Relaxed structures: Te

The outermost plane of Te on both faces of a (100) film of Te was replaced by S or Se. The film has 5 atoms in its cell. They relaxed, at the in-plane lattice that an earlier step gave it.

A (100) film of Te, about 11 Å thick, relaxed in PBEsol (our DFT code):
5
Lattice="4.4603 0 0 0 3.1432 0 0 0 22.0204" pbc="T T F"
Te 3.345 0 6.735
Te 1.115 0 8.796
Te 3.345 0 11.01
Te 1.115 0 13.225
Te 3.345 0 15.286

A (100) film of Te, about 11 Å thick, relaxed in WC (Quantum ESPRESSO):
5
Lattice="4.4603 0 0 0 3.1432 0 0 0 22.0204" pbc="T T F"
Te 3.345 0 6.719
Te 1.115 0 8.796
Te 3.345 0 11.01
Te 1.115 0 13.224
Te 3.345 0 15.302

A (100) film of Te, about 11 Å thick, relaxed in r2SCAN+D3(BJ)+SOC (our DFT code):
5
Lattice="4.4603 0 0 0 3.1432 0 0 0 22.0204" pbc="T T F"
Te 3.345 0 6.608
Te 1.115 0 8.748
Te 3.345 0 11.01
Te 1.115 0 13.273
Te 3.345 0 15.413

A (100) film of Te, about 11 Å thick, with S for the outermost Te, relaxed in PBEsol (our DFT code):
5
Lattice="4.4603 0 0 0 3.1432 0 0 0 21.6" pbc="T T F"
S 3.345 0 7.085
Te 1.115 0 8.403
Te 3.345 0 10.8
Te 1.115 0 13.197
S 3.345 0 14.515

A (100) film of Te, about 11 Å thick, with S for the outermost Te, relaxed in WC (Quantum ESPRESSO):
5
Lattice="4.4603 0 0 0 3.1432 0 0 0 21.6" pbc="T T F"
S 3.345 0 7.071
Te 1.115 0 8.418
Te 3.345 0 10.8
Te 1.115 0 13.182
S 3.345 0 14.529

A (100) film of Te, about 11 Å thick, with S for the outermost Te, relaxed in r2SCAN+D3(BJ)+SOC (our DFT code):
5
Lattice="4.4603 0 0 0 3.1432 0 0 0 21.6" pbc="T T F"
S 3.345 0 7.011
Te 1.115 0 8.319
Te 3.345 0 10.8
Te 1.115 0 13.281
S 3.345 0 14.589

A (100) film of Te, about 11 Å thick, with Se for the outermost Te, relaxed in PBEsol (our DFT code):
5
Lattice="4.4603 0 0 0 3.1432 0 0 0 21.6" pbc="T T F"
Se 3.345 0 6.912
Te 1.115 0 8.472
Te 3.345 0 10.8
Te 1.115 0 13.128
Se 3.345 0 14.688

A (100) film of Te, about 11 Å thick, with Se for the outermost Te, relaxed in WC (Quantum ESPRESSO):
5
Lattice="4.4603 0 0 0 3.1432 0 0 0 21.6" pbc="T T F"
Se 3.345 0 6.9
Te 1.115 0 8.495
Te 3.345 0 10.8
Te 1.115 0 13.105
Se 3.345 0 14.7

A (100) film of Te, about 11 Å thick, with Se for the outermost Te, relaxed in r2SCAN+D3(BJ)+SOC (our DFT code):
5
Lattice="4.4603 0 0 0 3.1432 0 0 0 21.6" pbc="T T F"
Se 3.345 0 6.836
Te 1.115 0 8.409
Te 3.345 0 10.8
Te 1.115 0 13.191
Se 3.345 0 14.764
